Ta3Cr2Rh (P4/mmm)

This crystal was built from Ta3Mo2Rh (P4/mmm) by replacing Mo by Cr.

How was it computed?
VASP relaxed the cell in r2SCAN, with PBE PAW potentials (Cr, Rh_pv, Ta_pv), a 450 eV cutoff, Gaussian smearing of 0.1 eV. That geometry also served for RPA@r2SCAN (VASP). A copy was also relaxed with PBEsol (VASP).

Computing times, on virtual CPUs of a shared Intel Xeon server
Method | k-points | One run
r2SCAN (VASP) | 13×13×4 | 6.9 min on 1 CPU
PBEsol (VASP) | 13×13×4 | 1.9 min on 2 CPUs
MS-PBEl (VASP) | 13×13×4 | 6.8 min on 1 CPU
RPA@r2SCAN (VASP) | n/a | 2.5 h on 16 CPUs
One run is the wall time to compute the 6-atom cell from scratch, at fixed geometry with those k-points, plus any analysis of its bands, orbitals and charges, which differs between methods. The RPA's time for a cell covers about twenty starts of its program, on the primitive cell and several k-meshes, which count as one run.

The properties listed below are for a state with no moment on Cr. The RPA's numerical error is about 5 meV per atom in a crystal with a clear gap and 15 in one without, or at times three times that, so it doesn't resolve smaller differences. Its formation energies count from magnetic elements whose own energies can be 0.1 to 0.2 eV per atom off. The density of states is a broadened average over interpolated bands, and can be 20% or more from the value at the Fermi level itself.

Where are the atoms?
The crystal is tetragonal (P4/mmm). Its primitive cell in JSON:
{"lattice_angstrom": [[3.1056, 0.0, 0.0], [0.0, 3.1056, 0.0], [0.0, 0.0, 9.3651]], "species": ["Cr", "Cr", "Rh", "Ta", "Ta", "Ta"], "fractional": [[0.5, 0.5, 0.1683], [0.5, 0.5, 0.8317], [0.5, 0.5, 0.5], [0.0, 0.0, 0.0], [0.0, 0.0, 0.3208], [0.0, 0.0, 0.6792]]}

What does the calculation predict?
Method | Formation energy (eV/atom) | Volume per atom (Å³) | Density of states at E_F (states/eV per atom)
r2SCAN | −0.144 | 15.05 | 0.62
PBEsol | −0.192 | 14.78 | 0.68
RPA@r2SCAN | −0.195 | n/a | n/a

It has no band gap in r2SCAN, and the states at the Fermi level are mainly Cr d and Ta d.

What is known of its stability?
At 0 K, the machine-learned potential SevenNet-l3i5 finds no imaginary vibration in a supercell of 24 atoms.